Tetragonal VMn4Al8 from first principles

The starting structure is that of HfFe4Al8 (I4/mmm), with Hf replaced by V, and Fe replaced by Mn.

VASP relaxed the atoms and the lattice in PBE, with PBE PAW potentials (Al, V_pv, Mn_pv), a 520 eV cutoff, Gaussian smearing of 0.1 eV and 6×6×6 k-points along the computed cell's own vectors. The spins are collinear and spin–orbit coupling is left out, so no moment has an orbital part. An atom's moment is the part within a sphere round it, so the atoms' moments needn't add up to the cell's. In a test, such moments on V to Ni lay typically 0.2 to 0.4 μB from measured ordered moments. In a test, a search of spin orders like the one below ended with antiparallel spins for three in four known antiferromagnets, and with parallel ones for seven in eight ferromagnets.

Computing times, on virtual CPUs of a shared server
Method | k-points | Work | Runs | Total CPU time
PBE (VASP) | 6×6×6 | 1 cell of 13 atoms, relaxed | 8 | 4.5 h
A total includes any relaxation, mostly from another method's geometry, and further runs for band edges, spin states, other properties or references, whose cells and meshes can differ.

The PBE formation energy is against the pure elements, each relaxed by the same method, and has no fitted corrections. In a test on known compounds, such values lay typically 0.05 eV per atom from measured enthalpies, and over 0.18 in one case of ten. It doesn't show whether the crystal is stable against other compounds.

The crystal is tetragonal, I4/mmm (No. 139), with a = 8.520 Å, c = 5.140 Å. These and the sites are of the conventional cell, and the computed one has 13 atoms.

Element | Site | Position | Spin moment in PBE (μB)
Al | 8i | 0, 0.3185, 0 | −0.04
Al | 8j | 0, 0.2224, 1/2 | −0.04
V | 2a | 0, 0, 0 | 1.36
Mn | 8f | 1/4, 1/4, 1/4 | 1.56

Property | Method and value
Net spin moment of the 13-atom cell | PBE gives 7.25 μB
Formation energy | PBE gives −0.184 eV/atom
Volume | PBE gives 14.35 Å³ per atom

In PBE the state given has parallel spins, and no gap or one of under 0.1 eV. Its spins started with sizes of 2.5 μB on V and 4 μB on Mn. The crystal was first relaxed from a start with parallel spins, and two other patterns of signs were then tried at that geometry. The first state is the one given. The nearest other had antiparallel spins that cancel, and lay 4 meV per atom of Mn or V above it. So small a difference leaves the true order open. The relaxation kept the symmetry of the atoms and their starting spins. Any distortions of under 0.02 Å were then averaged out.